Relaxed structures: Pt2PdNiSi4

The amount of Au in Pt2PdNiSi4 was varied, by putting it in place of one Pt atom (next to 2 Pd, 2 Pt and 6 Si) in cells of 32 and 16 atoms. In each cell the atoms and the lattice relaxed.

Pt2PdNiSi4 (Pm), relaxed in PBEsol (VASP):
{"group": "Pm", "cell": {"a": 5.426, "b": 3.519, "c": 5.894, "beta": 90.12}, "sites": [["Ni", "1a", 0.5039, 0, 0.3061], ["Pd", "1b", 0.4957, 0.5, 0.6819], ["Pt", "1a", 0.0056, 0, 0.1957], ["Pt", "1b", 0.999, 0.5, 0.8068], ["Si", "1a", 0.1834, 0, 0.5759], ["Si", "1a", 0.669, 0, 0.9303], ["Si", "1b", 0.3332, 0.5, 0.0935], ["Si", "1b", 0.8101, 0.5, 0.4098]]}

Au substituting for Pt (next to 2 Pd, 2 Pt and 6 Si) in Pt2PdNiSi4 (Pm), 12.5% Au, relaxed in PBEsol (VASP):
32
Lattice="-5.4305 0 5.8966 5.4489 0 5.9136 -5.4397 7.0538 -0.0085" pbc="T T T"
Pd -2.75 1.763 1.864
Pd -2.734 5.285 1.882
Si -4.406 3.56 2.538
Si -4.435 7.051 2.483
Si -1.027 1.763 3.469
Si -6.461 5.288 3.477
Si -1.021 5.292 3.486
Ni -2.674 0.002 4.09
Ni -2.674 3.525 4.09
Ni -2.701 7.029 4.083
Pt 0.038 0.008 4.738
Pt 0.038 3.518 4.738
Pt -5.403 3.531 4.754
Si -3.612 1.763 5.348
Si 1.865 1.763 5.298
Si -3.625 5.291 5.35
Si -7.237 3.529 6.307
Si -1.823 3.568 6.289
Si -7.263 7.013 6.28
Si -1.797 7.052 6.316
Pt -5.43 1.763 7.039
Au 0.001 1.763 7.038
Pt -5.43 5.314 7.041
Pt 0.01 5.267 7.049
Pd -2.714 1.763 7.76
Pd -2.724 5.295 7.787
Si -4.426 3.529 8.388
Si -4.397 7.021 8.443
Si -1.105 1.763 9.481
Ni -2.692 3.552 9.988
Pt -5.393 7.05 10.659
Si -3.616 5.29 11.255

Au substituting for Pt (next to 2 Pd, 2 Pt and 6 Si) in Pt2PdNiSi4 (Pm), 25% Au, relaxed in PBEsol (VASP):
16
Lattice="-5.4547 3.5332 -0.0113 5.4547 3.5332 0.0113 -0.0122 -3.5332 -5.9209" pbc="T T T"
Si -1.857 -0.048 -5.538
Si 3.598 0.048 -5.527
Pt -0.006 -1.767 -4.77
Au -0.015 1.767 -4.784
Pd -2.724 1.767 -4.06
Pd 2.68 1.767 -4.031
Si 1.032 -0.044 -3.379
Si 1.032 3.577 -3.379
Si 4.408 1.767 -2.423
Si -1.113 1.767 -2.343
Ni 2.754 3.505 -1.816
Ni -2.7 3.562 -1.827
Pt 0.026 -0.004 -1.159
Pt 0.026 3.538 -1.159
Si 1.853 5.3 -0.615
Si 1.818 1.767 -0.535
